Relaxed structures: MgGeN2

Films of MgGeN2 were cut with (001) or (010) faces. Each has the bulk's composition, and bare surfaces. Indices refer to the conventional cell of the ordered crystal (P21/c). The in-plane lattice was held at the bulk's, and all atoms relaxed.

MgGeN2 (P21/c), relaxed in HSE06 (VASP):
{"group": "P2_1/c", "cell": {"a": 5.51, "b": 6.485, "c": 5.507, "beta": 92.02}, "sites": [["Ge", "4e", 0.1634, 0.6373, 0.5815], ["Mg", "4e", 0.3219, 0.1286, 0.5961], ["N", "4e", 0.1793, 0.1192, 0.9298], ["N", "4e", 0.2921, 0.6503, 0.897]]}

MgGeN2 (P21/c), relaxed in PBEsol (VASP):
{"group": "P2_1/c", "cell": {"a": 5.525, "b": 6.504, "c": 5.524, "beta": 92.09}, "sites": [["Ge", "4e", 0.1637, 0.6374, 0.5818], ["Mg", "4e", 0.3215, 0.1284, 0.5964], ["N", "4e", 0.1799, 0.1196, 0.9298], ["N", "4e", 0.2936, 0.6497, 0.8978]]}

MgGeN2 (P21/c), relaxed in r2SCAN (VASP):
{"group": "P2_1/c", "cell": {"a": 5.516, "b": 6.493, "c": 5.522, "beta": 91.99}, "sites": [["Ge", "4e", 0.1636, 0.6372, 0.5817], ["Mg", "4e", 0.322, 0.1287, 0.5961], ["N", "4e", 0.1803, 0.1197, 0.9292], ["N", "4e", 0.2931, 0.6493, 0.8976]]}

The (001) surface of MgGeN2 (P21/c), 8.3 Å film, relaxed in HSE06 (VASP):
24
Lattice="5.5096 0 0 0 6.4846 0 0 0 19.6487" pbc="T T F"
N 4.007 2.376 6.521
Mg 2.04 2.403 6.589
N 4.665 5.765 6.711
Ge 0.892 5.649 7.006
Ge 4.685 1.036 7.413
N 1.164 0.872 7.474
Mg 3.953 4.094 7.515
N 1.805 4.232 7.627
Mg 2.073 0.867 9.328
N 4.196 0.945 9.273
N 4.81 4.012 9.407
Ge 1.19 4.134 9.444
Ge 4.923 2.35 10.205
N 1.302 2.473 10.242
Mg 4.04 5.617 10.321
N 1.917 5.54 10.376
N 4.308 2.253 12.022
Mg 2.159 2.391 12.134
Ge 1.428 5.449 12.236
N 4.949 5.612 12.175
Ge 5.221 0.835 12.643
N 1.447 0.72 12.937
N 2.106 4.109 13.128
Mg 4.073 4.082 13.06

The (001) surface of MgGeN2 (P21/c), 8.3 Å film, relaxed in PBEsol (VASP):
24
Lattice="5.5253 0 0 0 6.5044 0 0 0 19.6487" pbc="T T F"
N 4.013 2.392 6.498
Mg 2.034 2.416 6.573
N 4.664 5.784 6.704
Ge 0.892 5.67 6.993
Ge 4.689 1.048 7.405
N 1.162 0.886 7.473
Mg 3.962 4.108 7.515
N 1.817 4.24 7.616
Mg 2.076 0.87 9.324
N 4.2 0.943 9.275
N 4.82 4.024 9.403
Ge 1.194 4.151 9.439
Ge 4.937 2.354 10.209
N 1.31 2.481 10.245
Mg 4.054 5.634 10.325
N 1.93 5.562 10.373
N 4.314 2.264 12.033
Mg 2.168 2.397 12.133
Ge 1.441 5.456 12.244
N 4.968 5.619 12.175
Ge 5.239 0.835 12.655
N 1.466 0.72 12.945
Mg 4.097 4.089 13.075
N 2.117 4.112 13.151

The (001) surface of MgGeN2 (P21/c), 8.3 Å film, relaxed in r2SCAN (VASP):
24
Lattice="5.5156 0 0 0 6.4931 0 0 0 19.6487" pbc="T T F"
N 4.011 2.388 6.508
Mg 2.038 2.412 6.573
N 4.663 5.771 6.703
Ge 0.9 5.66 6.98
Ge 4.689 1.043 7.404
N 1.171 0.881 7.472
Mg 3.957 4.101 7.514
N 1.814 4.232 7.618
Mg 2.077 0.869 9.322
N 4.197 0.938 9.273
N 4.807 4.018 9.405
Ge 1.19 4.144 9.439
Ge 4.93 2.349 10.209
N 1.312 2.475 10.244
Mg 4.042 5.624 10.326
N 1.922 5.555 10.375
N 4.306 2.261 12.031
Mg 2.162 2.392 12.134
Ge 1.43 5.451 12.244
N 4.948 5.612 12.177
Ge 5.22 0.833 12.669
N 1.457 0.722 12.946
N 2.109 4.106 13.141
Mg 4.082 4.081 13.076

The (010) surface of MgGeN2 (P21/c), 9.8 Å film, relaxed in HSE06 (VASP):
24
Lattice="5.5066 0.0035 0 -0.1976 5.506 0 0 0 21.2009" pbc="T T F"
N 0.214 4.595 6.491
Mg 1.967 3.664 6.666
N 2.098 1.67 6.817
Ge 0.556 0.753 6.918
N 4.876 1.639 7.999
Ge 3.184 0.907 8.091
Mg 4.828 3.748 8.084
N 2.977 4.53 8.195
N 2.344 0.984 9.768
Mg 0.488 1.806 9.829
N 0.426 3.904 9.944
Ge 2.142 4.612 9.875
N 3.179 3.906 11.257
Ge 4.895 4.614 11.326
N 5.097 0.986 11.433
Mg 3.242 1.808 11.371
N 0.223 4.528 13.006
Ge 0.43 0.905 13.11
Mg 2.075 3.746 13.117
N 2.122 1.637 13.202
Ge 3.31 0.754 14.283
N 4.851 1.671 14.384
Mg 4.72 3.665 14.535
N 2.968 4.597 14.71

The (010) surface of MgGeN2 (P21/c), 9.8 Å film, relaxed in PBEsol (VASP):
24
Lattice="5.5244 0 0 -0.2017 5.5217 0 0 0 21.2009" pbc="T T F"
N 0.207 4.601 6.473
Mg 1.973 3.678 6.653
N 2.109 1.68 6.799
Ge 0.557 0.753 6.906
N 4.892 1.651 7.993
Ge 3.192 0.91 8.084
Mg 4.842 3.76 8.083
N 2.985 4.538 8.187
N 2.35 0.986 9.77
Mg 0.49 1.805 9.822
N 0.421 3.905 9.937
Ge 2.145 4.62 9.875
N 3.183 3.905 11.264
Ge 4.908 4.62 11.326
N 5.112 0.986 11.431
Mg 3.252 1.805 11.379
N 0.223 4.538 13.013
Ge 0.43 0.91 13.117
Mg 2.08 3.76 13.118
N 2.13 1.651 13.208
Ge 3.319 0.753 14.295
N 4.871 1.68 14.402
Mg 4.735 3.678 14.548
N 2.969 4.601 14.728

The (010) surface of MgGeN2 (P21/c), 9.8 Å film, relaxed in r2SCAN (VASP):
24
Lattice="5.5218 0.0053 0 -0.1963 5.5121 0 0 0 21.2009" pbc="T T F"
N 0.219 4.592 6.485
Mg 1.982 3.673 6.653
N 2.107 1.678 6.802
Ge 0.554 0.756 6.903
N 4.89 1.649 8.001
Ge 3.19 0.91 8.087
Mg 4.844 3.756 8.083
N 2.99 4.53 8.188
N 2.346 0.99 9.771
Mg 0.488 1.805 9.826
N 0.424 3.901 9.937
Ge 2.148 4.615 9.873
N 3.185 3.904 11.264
Ge 4.909 4.617 11.328
N 5.107 0.992 11.43
Mg 3.249 1.808 11.374
N 0.229 4.527 13.013
Ge 0.429 0.908 13.114
Mg 2.083 3.753 13.118
N 2.129 1.646 13.2
Ge 3.315 0.759 14.298
N 4.868 1.681 14.399
Mg 4.743 3.676 14.548
N 2.98 4.594 14.715
